Relaxed structures: TiNbW2N4

In TiNbW2N4, every Nb atom was replaced by V, Ru or Hf. Each began in the structure of TiNbW2N4, and the atoms and the lattice relaxed within its symmetry.

TiVW2N4 (Pmm2), relaxed in PBEsol:
{"group": "Pmm2", "cell": {"a": 2.761, "b": 2.826, "c": 9.739}, "sites": [["N", "1a", 0, 0, 0.3342], ["N", "1a", 0, 0, 0.8387], ["N", "1b", 0, 0.5, 0.0812], ["N", "1b", 0, 0.5, 0.583], ["Ti", "1d", 0.5, 0.5, 0.2449], ["V", "1c", 0.5, 0, 0.002], ["W", "1c", 0.5, 0, 0.4958], ["W", "1d", 0.5, 0.5, 0.7535]]}

TiRuW2N4 (Pmm2), unstable to distortion according to a learned potential, relaxed in PBEsol:
{"group": "Pmm2", "cell": {"a": 2.775, "b": 2.838, "c": 10.206}, "sites": [["N", "1a", 0, 0, 0.3376], ["N", "1a", 0, 0, 0.8096], ["N", "1b", 0, 0.5, 0.0965], ["N", "1b", 0, 0.5, 0.5731], ["Ru", "1c", 0.5, 0, 0.0324], ["Ti", "1d", 0.5, 0.5, 0.2529], ["W", "1c", 0.5, 0, 0.4935], ["W", "1d", 0.5, 0.5, 0.7377]]}

TiHfW2N4 (Pmm2), spin-polarized, relaxed in PBEsol:
{"group": "Pmm2", "cell": {"a": 2.826, "b": 2.91, "c": 10.001}, "sites": [["Hf", "1c", 0.5, 0, 0.004], ["N", "1a", 0, 0, 0.3406], ["N", "1a", 0, 0, 0.825], ["N", "1b", 0, 0.5, 0.0907], ["N", "1b", 0, 0.5, 0.5772], ["Ti", "1d", 0.5, 0.5, 0.2572], ["W", "1c", 0.5, 0, 0.4972], ["W", "1d", 0.5, 0.5, 0.7415]]}

TiRuW2N4 (Pmm2), held on the lattice of TiNbW2N4, relaxed in r2SCAN:
{"group": "Pmm2", "cell": {"a": 2.832, "b": 2.889, "c": 9.977}, "sites": [["N", "1a", 0, 0, 0.3378], ["N", "1a", 0, 0, 0.812], ["N", "1b", 0, 0.5, 0.0933], ["N", "1b", 0, 0.5, 0.5746], ["Ru", "1c", 0.5, 0, 0.0299], ["Ti", "1d", 0.5, 0.5, 0.2503], ["W", "1c", 0.5, 0, 0.4951], ["W", "1d", 0.5, 0.5, 0.7404]]}

TiRuW2N4 (Pmm2), held on the lattice of TiNbW2N4, relaxed in PBEsol:
{"group": "Pmm2", "cell": {"a": 2.818, "b": 2.873, "c": 9.926}, "sites": [["N", "1a", 0, 0, 0.337], ["N", "1a", 0, 0, 0.814], ["N", "1b", 0, 0.5, 0.0921], ["N", "1b", 0, 0.5, 0.5757], ["Ru", "1c", 0.5, 0, 0.0263], ["Ti", "1d", 0.5, 0.5, 0.2503], ["W", "1c", 0.5, 0, 0.4955], ["W", "1d", 0.5, 0.5, 0.7424]]}
